Relaxed structures: ZnMoO4

In ZnMoO4, one Mo atom in 4 was replaced by V, Cr or Nb. All runs used one cell of 24 atoms, in which the atoms and the lattice relaxed.

ZnMoO4 (P21/c), relaxed in r2SCAN (our DFT code):
{"group": "P2_1/c", "cell": {"a": 6.01, "b": 10.242, "c": 11.802, "beta": 120.42}, "sites": [["Mo", "4e", 0.1718, 0.1918, 0.1613], ["O", "4e", 0.0021, 0.2006, 0.9886], ["O", "4e", 0.0028, 0.7258, 0.7776], ["O", "4e", 0.2095, 0.0268, 0.2093], ["O", "4e", 0.4777, 0.2357, 0.7237], ["Zn", "4e", 0.1855, 0.6603, 0.6961]]}

ZnMoO4 (P21/c), relaxed in CAM-B3LYP (our DFT code):
{"group": "P2_1/c", "cell": {"a": 6.012, "b": 10.244, "c": 11.817, "beta": 120.38}, "sites": [["Mo", "4e", 0.171, 0.1911, 0.1615], ["O", "4e", 0.0016, 0.7292, 0.7762], ["O", "4e", 0.002, 0.2022, 0.9906], ["O", "4e", 0.2077, 0.0265, 0.2062], ["O", "4e", 0.4746, 0.2369, 0.7242], ["Zn", "4e", 0.186, 0.662, 0.6953]]}

ZnMoO4 (P21/c), relaxed in BLYP (SIESTA):
{"group": "P2_1/c", "cell": {"a": 6.107, "b": 10.445, "c": 12.014, "beta": 120.33}, "sites": [["Mo", "4e", 0.1727, 0.1912, 0.1611], ["O", "4e", 0.0012, 0.7252, 0.778], ["O", "4e", 0.0024, 0.2001, 0.9887], ["O", "4e", 0.2113, 0.0272, 0.2113], ["O", "4e", 0.4788, 0.2369, 0.7225], ["Zn", "4e", 0.1847, 0.6599, 0.6962]]}

V substituting for Mo in ZnMoO4 (P21/c), 1 in 4, spin-polarized, relaxed in PBEsol (our DFT code):
24
Lattice="-5.9402 -0.0079 0.485 -0.7367 0.0474 -10.1311 -0.0096 -10.1521 0.0481" pbc="T T T"
O -6.565 -8.029 -9.499
Mo -0.713 -1.933 -8.515
O -0.633 -0.231 -8.077
O -2.127 -2.66 -7.757
Zn -6.468 -8.485 -7.644
O -5.194 -2.752 -7.467
O -1.963 -7.683 -7.164
O -4.823 -7.863 -6.917
O -3.531 -5.294 -6.877
Zn -3.553 -3.382 -6.721
Mo -3.388 -6.984 -6.404
O -3.386 -3.018 -4.868
O -3.231 -7.099 -4.654
V -3.276 -3.104 -3.169
Zn -3.148 -6.641 -2.793
O -3.213 -4.747 -2.737
O -1.871 -2.261 -2.702
O -4.622 -2.396 -2.407
O -1.528 -7.371 -2.099
Zn -0.202 -1.688 -2.013
O -4.603 -7.476 -1.893
O -6.099 -9.917 -1.551
Mo -6.001 -8.214 -1.114
O -0.101 -2.123 -0.135

V substituting for Mo in ZnMoO4 (P21/c), 1 in 4, spin-polarized, relaxed in CAM-B3LYP (our DFT code):
24
Lattice="-5.9952 -0.0223 0.4953 -0.7229 -0.006 -10.0956 -0.0386 -10.2038 -0.0037" pbc="T T T"
O -6.681 -8.168 -9.528
Mo -0.664 -1.967 -8.453
O -0.607 -0.277 -8.029
O -2.047 -2.71 -7.686
Zn -6.56 -8.57 -7.639
O -5.189 -2.762 -7.418
O -2.04 -7.78 -7.185
O -4.893 -7.897 -6.977
O -3.55 -5.376 -6.881
Zn -3.533 -3.45 -6.709
Mo -3.452 -7.063 -6.443
O -3.348 -3.049 -4.821
O -3.325 -7.185 -4.709
V -3.376 -3.222 -3.176
Zn -3.242 -6.716 -2.829
O -3.323 -4.8 -2.706
O -1.792 -2.402 -2.655
O -4.641 -2.421 -2.47
O -1.588 -7.435 -2.154
O -0.212 -9.944 -2.108
O -4.735 -7.535 -1.927
Zn -6.073 -1.682 -1.482
Mo -6.121 -8.275 -1.165
O -0.086 -2.102 -0.099

Cr substituting for Mo in ZnMoO4 (P21/c), 1 in 4, relaxed in PBEsol (our DFT code):
24
Lattice="-5.8328 -0.0042 0.4685 -0.7313 0.088 -9.8827 -0.0003 -10.1323 0.0879" pbc="T T T"
O -6.283 -8.026 -9.328
Mo -0.771 -1.823 -8.191
Zn -5.935 -8.403 -7.481
O -6.213 -0.152 -7.353
O -2.237 -2.272 -7.32
O -5.273 -2.866 -7.218
O -4.159 -7.909 -7.01
O -1.325 -7.413 -6.867
O -3.171 -5.206 -6.927
Zn -3.572 -3.376 -6.53
Mo -2.914 -6.851 -6.349
O -2.988 -6.857 -4.592
O -3.608 -3.264 -4.613
Cr -3.392 -3.196 -2.992
Zn -3.239 -6.607 -2.711
O -1.975 -2.436 -2.662
O -3.347 -4.722 -2.389
O -4.64 -2.382 -2.307
O -4.845 -7.472 -2.158
O -0.388 -9.927 -2.031
Zn -0.378 -1.703 -1.924
O -1.77 -7.405 -1.793
Mo -0.222 -8.227 -1.595
O -0.296 -2.079 -0.044

Cr substituting for Mo in ZnMoO4 (P21/c), 1 in 4, relaxed in HSE06 (our DFT code):
24
Lattice="-5.843 -0.0066 0.4703 -0.7313 0.0926 -9.904 -0.004 -10.1793 0.0926" pbc="T T T"
Mo -0.778 -1.796 -8.183
Zn -5.951 -8.436 -7.509
O -5.287 -2.835 -7.254
O -2.216 -2.278 -7.314
O -6.24 -0.147 -7.309
O -4.162 -7.908 -7.051
O -1.353 -7.395 -6.935
O -3.202 -5.223 -6.86
Zn -3.591 -3.362 -6.516
Mo -2.925 -6.877 -6.369
O -2.973 -6.966 -4.628
O -3.664 -3.194 -4.574
Cr -3.38 -3.215 -2.979
Zn -3.25 -6.672 -2.736
O -1.935 -2.535 -2.682
O -3.369 -4.752 -2.458
O -4.878 -7.525 -2.164
O -4.553 -2.4 -2.211
O -0.407 -9.972 -2.096
Zn -0.361 -1.711 -1.918
O -1.767 -7.467 -1.796
Mo -0.234 -8.295 -1.626
O -0.322 -2.011 -0.002
O -5.57 -8.232 0.511

Nb substituting for Mo in ZnMoO4 (P21/c), 1 in 4, spin-polarized, relaxed in PBEsol (our DFT code):
24
Lattice="-5.9799 0.0041 0.4722 -0.7707 -0.0368 -10.225 0.0041 -10.2851 -0.0378" pbc="T T T"
O -6.657 -8.221 -9.651
Mo -0.713 -1.985 -8.588
O -0.61 -0.296 -8.085
Zn -6.551 -8.66 -7.783
O -2.11 -2.754 -7.838
O -5.22 -2.839 -7.665
O -2.056 -7.894 -7.32
O -4.925 -7.952 -7.056
O -3.526 -5.438 -7.008
Zn -3.599 -3.513 -6.909
Mo -3.448 -7.14 -6.546
O -3.516 -3.079 -5.078
O -3.286 -7.268 -4.794
Nb -3.319 -3.196 -3.264
Zn -3.135 -6.838 -2.917
O -3.179 -4.96 -2.801
O -1.836 -2.253 -2.709
O -4.736 -2.397 -2.403
O -1.493 -7.517 -2.216
Zn -0.221 -1.657 -2.001
O -4.59 -7.605 -1.943
O -6.095 -10.016 -1.621
Mo -6.01 -8.319 -1.181
O -0.129 -2.016 -0.108
